Relaxed structures: ScHf4AlN2

In ScHf4AlN2, a fraction x of the Hf atoms was replaced by Zr. Every composition used one cell of 8 atoms with 4 of these sites, and the atoms and the lattice relaxed.

ScHf4AlN2 (P-6m2), relaxed in PBEsol (GPAW):
{"group": "P-6m2", "cell": {"a": 3.194, "c": 14.83}, "sites": [["Al", "1b", 0, 0, 0.5], ["Hf", "2g", 0, 0, 0.1758], ["Hf", "2h", "1/3", "2/3", 0.3463], ["N", "2i", "2/3", "1/3", 0.2625], ["Sc", "1c", "1/3", "2/3", 0]]}
